Relaxed structures: HfN

Films of HfN with (001) faces were cut to different thicknesses. Each has the bulk's composition, and bare surfaces. The in-plane lattice was held at the bulk's, and all atoms relaxed.

The (001) surface of HfN (Fm-3m), 4.5 Å film, relaxed in PBE (Quantum ESPRESSO):
4
Lattice="3.2117 0 0 0 3.2117 0 0 0 15.2672" pbc="T T F"
N 0 0 6.458
Hf 1.606 1.606 6.568
Hf 0 0 8.699
N 1.606 1.606 8.809
